Relaxed structures: ZrNiGe

Films of ZrNiGe with (010) faces were cut to different thicknesses. Each has the bulk's composition, and bare surfaces. The in-plane lattice was held at the bulk's, and all atoms relaxed.

The (010) surface of ZrNiGe (Pnma), 3.9 Å film, relaxed in r2SCAN:
12
Lattice="7.3305 0 0 0 6.5595 0 0 0 14.9256" pbc="T T F"
Ge 0.428 1.91 6.237
Ge 3.237 5.19 6.237
Ni 3.064 1.306 6.453
Ni 0.601 4.586 6.453
Zr 5.292 3.236 6.934
Zr 5.704 6.516 6.934
Zr 1.626 0.044 7.991
Zr 2.039 3.323 7.991
Ni 6.729 1.974 8.473
Ni 4.266 5.254 8.473
Ge 4.093 1.369 8.689
Ge 6.902 4.649 8.689

The (010) surface of ZrNiGe (Pnma), 3.9 Å film, relaxed in PBEsol:
12
Lattice="7.2958 0 0 0 6.5017 0 0 0 14.9256" pbc="T T F"
Ge 0.436 1.914 6.242
Ge 3.212 5.165 6.242
Ni 3.049 1.307 6.463
Ni 0.599 4.558 6.463
Zr 5.252 3.196 6.916
Zr 5.692 6.447 6.916
Zr 1.604 0.055 8.01
Zr 2.044 3.306 8.01
Ni 6.697 1.944 8.462
Ni 4.247 5.195 8.462
Ge 4.083 1.337 8.684
Ge 6.86 4.588 8.684

The (010) surface of ZrNiGe (Pnma), 3.9 Å film, relaxed in r2SCAN+rVV10:
12
Lattice="7.3106 0 0 0 6.5381 0 0 0 14.9256" pbc="T T F"
Ge 0.43 1.909 6.235
Ge 3.225 5.178 6.235
Ni 3.056 1.307 6.455
Ni 0.6 4.576 6.455
Zr 5.275 3.222 6.925
Zr 5.691 6.491 6.925
Zr 1.62 0.047 8
Zr 2.035 3.316 8
Ni 6.711 1.962 8.471
Ni 4.255 5.231 8.471
Ge 4.086 1.36 8.69
Ge 6.88 4.629 8.69

The (010) surface of ZrNiGe (Pnma), 5.8 Å film, relaxed in r2SCAN:
18
Lattice="7.3305 0 0 0 6.5595 0 0 0 16.8511" pbc="T T F"
Ge 0.555 1.946 6.313
Ge 3.11 5.226 6.313
Ni 2.91 1.098 6.569
Zr 5.214 3.236 6.583
Ni 0.755 4.378 6.569
Zr 5.782 6.515 6.583
Ge 4.306 1.34 8.426
Ni 6.702 2.023 8.426
Zr 2.192 3.271 8.426
Ge 6.69 4.619 8.426
Ni 4.294 5.303 8.426
Zr 1.473 6.551 8.426
Ni 2.91 1.098 10.282
Zr 5.214 3.236 10.268
Ni 0.755 4.378 10.282
Zr 5.782 6.515 10.268
Ge 0.555 1.946 10.539
Ge 3.11 5.226 10.539

The (010) surface of ZrNiGe (Pnma), 5.8 Å film, relaxed in PBEsol:
18
Lattice="7.2958 0 0 0 6.5017 0 0 0 16.8511" pbc="T T F"
Ge 0.55 1.953 6.319
Ge 3.098 5.203 6.319
Ni 2.885 1.131 6.565
Zr 5.158 3.181 6.602
Ni 0.763 4.381 6.565
Zr 5.786 6.432 6.602
Ge 4.284 1.279 8.426
Ni 6.676 1.972 8.426
Zr 2.202 3.245 8.426
Ge 6.66 4.529 8.426
Ni 4.268 5.223 8.426
Zr 1.445 6.496 8.426
Zr 5.158 3.181 10.249
Zr 5.786 6.432 10.249
Ni 2.885 1.131 10.286
Ni 0.763 4.381 10.286
Ge 0.55 1.953 10.532
Ge 3.098 5.203 10.532

The (010) surface of ZrNiGe (Pnma), 5.8 Å film, relaxed in r2SCAN+rVV10:
18
Lattice="7.3106 0 0 0 6.5381 0 0 0 16.8511" pbc="T T F"
Ge 0.555 1.946 6.313
Ge 3.1 5.215 6.313
Ni 2.907 1.109 6.566
Zr 5.188 3.216 6.585
Ni 0.749 4.378 6.566
Zr 5.778 6.485 6.585
Ge 4.294 1.321 8.426
Ni 6.687 2.008 8.426
Zr 2.187 3.261 8.426
Ge 6.672 4.59 8.426
Ni 4.279 5.277 8.426
Zr 1.468 6.53 8.426
Ni 2.907 1.109 10.286
Zr 5.188 3.216 10.266
Ni 0.749 4.378 10.286
Zr 5.778 6.485 10.266
Ge 0.555 1.946 10.538
Ge 3.1 5.215 10.538

The (010) surface of ZrNiGe (Pnma), 7.7 Å film, relaxed in r2SCAN:
24
Lattice="7.3305 0 0 0 6.5595 0 0 0 18.7767" pbc="T T F"
Ge 0.54 1.856 6.284
Ge 3.125 5.136 6.284
Zr 5.323 3.242 6.518
Zr 5.673 6.521 6.518
Ni 2.922 0.99 6.562
Ni 0.743 4.27 6.562
Zr 2.197 3.253 8.324
Zr 1.468 6.533 8.324
Ge 4.367 1.422 8.403
Ge 6.629 4.702 8.403
Ni 6.737 2.151 8.452
Ni 4.259 5.43 8.452
Ni 3.072 1.129 10.324
Ni 0.593 4.409 10.324
Ge 0.702 1.857 10.374
Ge 2.963 5.137 10.374
Zr 5.863 0.026 10.453
Zr 5.133 3.306 10.453
Ni 6.587 2.29 12.215
Ni 4.409 5.57 12.215
Zr 1.657 0.038 12.259
Zr 2.008 3.318 12.259
Ge 4.206 1.424 12.493
Ge 6.79 4.704 12.493

The (010) surface of ZrNiGe (Pnma), 7.7 Å film, relaxed in PBEsol:
24
Lattice="7.2958 0 0 0 6.5017 0 0 0 18.7767" pbc="T T F"
Ge 0.554 1.845 6.296
Ge 3.093 5.096 6.296
Zr 5.275 3.223 6.538
Zr 5.669 6.473 6.538
Ni 2.937 0.999 6.587
Ni 0.71 4.25 6.587
Zr 2.204 3.222 8.328
Zr 1.444 6.473 8.328
Ge 4.365 1.409 8.424
Ni 6.715 2.139 8.446
Ge 6.578 4.659 8.424
Ni 4.228 5.389 8.446
Ni 3.067 1.112 10.331
Ni 0.581 4.363 10.331
Zr 5.852 0.028 10.449
Ge 0.718 1.842 10.353
Zr 5.092 3.279 10.449
Ge 2.93 5.093 10.353
Zr 1.627 0.028 12.238
Ni 6.585 2.251 12.19
Zr 2.021 3.279 12.238
Ni 4.358 5.502 12.19
Ge 4.202 1.406 12.481
Ge 6.741 4.657 12.481

The (010) surface of ZrNiGe (Pnma), 7.7 Å film, relaxed in r2SCAN+rVV10:
24
Lattice="7.3106 0 0 0 6.5381 0 0 0 18.7767" pbc="T T F"
Ge 0.544 1.858 6.285
Ge 3.111 5.127 6.285
Zr 5.298 3.231 6.522
Zr 5.668 6.5 6.522
Ni 2.917 1 6.565
Ni 0.738 4.269 6.565
Zr 2.193 3.247 8.329
Zr 1.462 6.516 8.329
Ge 4.355 1.411 8.407
Ni 6.719 2.135 8.45
Ge 6.611 4.68 8.407
Ni 4.247 5.404 8.45
Ni 3.064 1.134 10.327
Ni 0.591 4.403 10.327
Zr 5.848 0.023 10.448
Ge 0.699 1.858 10.37
Zr 5.117 3.292 10.448
Ge 2.956 5.127 10.37
Ni 6.572 2.269 12.212
Ni 4.394 5.538 12.212
Zr 1.643 0.038 12.255
Zr 2.013 3.308 12.255
Ge 4.199 1.411 12.491
Ge 6.767 4.681 12.491
